Relaxed structures: TiTaGeSi3

Biaxial strain was applied to TiTaGeSi3 in the (100) plane. Positive strain is tensile. Indices refer to the conventional cell of the ordered crystal (C2). The atoms and the rest of the lattice relaxed, so that the only stress is the imposed one.

TiTaGeSi3 (C2), -1.2% biaxial strain in the (100) plane, relaxed in PBE (VASP):
{"group": "C2", "cell": {"a": 4.873, "b": 8.331, "c": 4.914, "beta": 118.58}, "sites": [["Ge", "2a", 0, 0.1611, 0], ["Si", "2a", 0, 0.8371, 0], ["Si", "2b", 0, 0.5949, 0.5], ["Si", "2b", 0, 0.9051, 0.5], ["Ta", "2a", 0, 0.498, 0], ["Ti", "2b", 0, 0.2537, 0.5]]}

TiTaGeSi3 (C2), -2.4% biaxial strain in the (100) plane, relaxed in PBE (VASP):
{"group": "C2", "cell": {"a": 4.875, "b": 8.23, "c": 4.854, "beta": 118.05}, "sites": [["Ge", "2a", 0, 0.1596, 0], ["Si", "2a", 0, 0.835, 0], ["Si", "2b", 0, 0.596, 0.5], ["Si", "2b", 0, 0.9076, 0.5], ["Ta", "2a", 0, 0.4966, 0], ["Ti", "2b", 0, 0.2552, 0.5]]}

TiTaGeSi3 (C2), -3.6% biaxial strain in the (100) plane, relaxed in PBE (VASP):
{"group": "C2", "cell": {"a": 4.88, "b": 8.129, "c": 4.794, "beta": 117.5}, "sites": [["Ge", "2a", 0, 0.1579, 0], ["Si", "2a", 0, 0.8327, 0], ["Si", "2b", 0, 0.5974, 0.5], ["Si", "2b", 0, 0.9103, 0.5], ["Ta", "2a", 0, 0.4951, 0], ["Ti", "2b", 0, 0.2567, 0.5]]}

TiTaGeSi3 (C2), -3.6% biaxial strain in the (100) plane, other dimensions held, relaxed in PBE (VASP):
{"group": "C2", "cell": {"a": 4.831, "b": 8.129, "c": 4.794, "beta": 118.23}, "sites": [["Ge", "2a", 0, 0.1595, 0], ["Si", "2a", 0, 0.8344, 0], ["Si", "2b", 0, 0.596, 0.5], ["Si", "2b", 0, 0.9085, 0.5], ["Ta", "2a", 0, 0.4966, 0], ["Ti", "2b", 0, 0.255, 0.5]]}
